Relaxed structures: SbI3

In a sheet of SbI3, every Sb atom was replaced by P, As, Y or Bi. Each began in the structure of SbI3, and the atoms and the in-plane lattice relaxed within its symmetry.

A sheet of SbI3, relaxed in PW91 (SIESTA):
8
Lattice="7.6255 0 0 -3.8127 6.6039 0 0 0 16.552" pbc="T T F"
I 5.139 0.096 6.468
I 1.327 2.105 6.468
I 4.972 4.403 6.468
Sb 0 0 8.276
Sb 3.813 2.201 8.276
I 2.486 0.096 10.084
I 6.299 2.105 10.084
I 2.653 4.403 10.084

A sheet of PI3, unstable to distortion according to a learned potential, relaxed in PBE (GPAW):
8
Lattice="7.0971 0 0 -3.5486 6.1463 0 0 0 16.2001" pbc="T T F"
I 4.816 0.146 6.475
I 1.267 1.903 6.475
I 4.563 4.098 6.475
P 0 0 8.1
P 3.549 2.049 8.1
I 2.282 0.146 9.725
I 5.83 1.903 9.725
I 2.534 4.098 9.725

A sheet of PI3, unstable to distortion according to a learned potential, relaxed in LDA (VASP):
8
Lattice="6.7979 0 0 -3.399 5.8872 0 0 0 16.2001" pbc="T T F"
I 4.573 0.071 6.503
I 1.174 1.892 6.503
I 4.451 3.925 6.503
P 0 0 8.1
P 3.399 1.962 8.1
I 2.225 0.071 9.697
I 5.624 1.892 9.697
I 2.347 3.925 9.697

A sheet of PI3, unstable to distortion according to a learned potential, relaxed in PW91 (SIESTA):
8
Lattice="7.0806 0 0 -3.5403 6.132 0 0 0 16.2001" pbc="T T F"
I 4.787 0.115 6.459
I 1.247 1.929 6.459
I 4.587 4.088 6.459
P 0 0 8.1
P 3.54 2.044 8.1
I 2.294 0.115 9.742
I 5.834 1.929 9.742
I 2.493 4.088 9.742

A sheet of AsI3, relaxed in PBE (GPAW):
8
Lattice="7.2979 0 0 -3.6489 6.3201 0 0 0 16.3652" pbc="T T F"
I 4.948 0.143 6.5
I 1.299 1.964 6.5
I 4.7 4.213 6.5
As 0 0 8.183
As 3.649 2.107 8.183
I 2.35 0.143 9.865
I 5.999 1.964 9.865
I 2.598 4.213 9.865

A sheet of AsI3, relaxed in LDA (VASP):
8
Lattice="6.9583 0 0 -3.4792 6.0261 0 0 0 16.3652" pbc="T T F"
I 4.668 0.051 6.527
I 1.189 1.957 6.527
I 4.58 4.017 6.527
As 0 0 8.183
As 3.479 2.009 8.183
I 2.29 0.051 9.838
I 5.769 1.957 9.838
I 2.379 4.017 9.838

A sheet of AsI3, relaxed in PW91 (SIESTA):
8
Lattice="7.2808 0 0 -3.6404 6.3054 0 0 0 16.3652" pbc="T T F"
I 4.916 0.108 6.479
I 1.276 1.993 6.479
I 4.729 4.204 6.479
As 0 0 8.183
As 3.64 2.102 8.183
I 2.364 0.108 9.887
I 6.005 1.993 9.887
I 2.552 4.204 9.887

A sheet of YI3, relaxed in PBE (GPAW):
8
Lattice="7.6991 0 0 -3.8495 6.6676 0 0 0 16.7424" pbc="T T F"
I 5.227 0.163 6.604
I 1.377 2.059 6.604
I 4.944 4.445 6.604
Y 0 0 8.371
Y 3.85 2.223 8.371
I 2.472 0.163 10.139
I 6.322 2.059 10.139
I 2.755 4.445 10.139

A sheet of YI3, relaxed in LDA (VASP):
8
Lattice="7.3105 0 0 -3.6552 6.3311 0 0 0 16.7424" pbc="T T F"
I 4.892 0.032 6.638
I 1.237 2.079 6.638
I 4.837 4.221 6.638
Y 0 0 8.371
Y 3.655 2.11 8.371
I 2.419 0.032 10.104
I 6.074 2.079 10.104
I 2.473 4.221 10.104

A sheet of YI3, relaxed in PW91 (SIESTA):
8
Lattice="7.6182 0 0 -3.8091 6.5975 0 0 0 16.7424" pbc="T T F"
I 5.154 0.13 6.6
I 1.345 2.069 6.6
I 4.929 4.398 6.6
Y 0 0 8.371
Y 3.809 2.199 8.371
I 2.465 0.13 10.142
I 6.274 2.069 10.142
I 2.689 4.398 10.142

A sheet of BiI3, relaxed in LDA (VASP):
8
Lattice="7.3867 0 0 -3.6933 6.397 0 0 0 16.8957" pbc="T T F"
I 1.225 2.142 6.654
I -2.451 4.265 6.654
I 1.225 6.387 6.654
Bi 0 0 8.448
Bi 3.693 2.132 8.448
I -1.225 2.142 10.242
I 2.451 4.265 10.242
I -1.225 6.387 10.242

A sheet of BiI3, relaxed in PW91 (SIESTA):
8
Lattice="7.7776 0 0 -3.8888 6.7356 0 0 0 16.8957" pbc="T T F"
I 5.245 0.104 6.607
I 1.356 2.141 6.607
I 5.065 4.49 6.607
Bi 0 0 8.448
Bi 3.889 2.245 8.448
I 2.533 0.104 10.289
I 6.421 2.141 10.289
I 2.712 4.49 10.289

A sheet of YI3, held on the lattice of SbI3, relaxed in PBE (GPAW):
8
Lattice="7.6608 0 0 -3.8304 6.6344 0 0 0 16.552" pbc="T T F"
I 5.193 0.149 6.505
I 1.363 2.062 6.505
I 4.935 4.423 6.505
Y 0 0 8.276
Y 3.83 2.211 8.276
I 2.467 0.149 10.047
I 6.298 2.062 10.047
I 2.726 4.423 10.047

A sheet of YI3, held on the lattice of SbI3, relaxed in LDA (VASP):
8
Lattice="7.2655 0 0 -3.6327 6.2921 0 0 0 16.552" pbc="T T F"
I 4.855 0.019 6.537
I 1.222 2.078 6.537
I 4.822 4.195 6.537
Y 0 0 8.276
Y 3.633 2.097 8.276
I 2.411 0.019 10.015
I 6.044 2.078 10.015
I 2.444 4.195 10.015

A sheet of YI3, held on the lattice of SbI3, relaxed in PW91 (SIESTA):
8
Lattice="7.6278 0 0 -3.8139 6.6059 0 0 0 16.552" pbc="T T F"
I 5.162 0.133 6.506
I 1.348 2.069 6.506
I 4.932 4.404 6.506
Y 0 0 8.276
Y 3.814 2.202 8.276
I 2.466 0.133 10.046
I 6.28 2.069 10.046
I 2.696 4.404 10.046
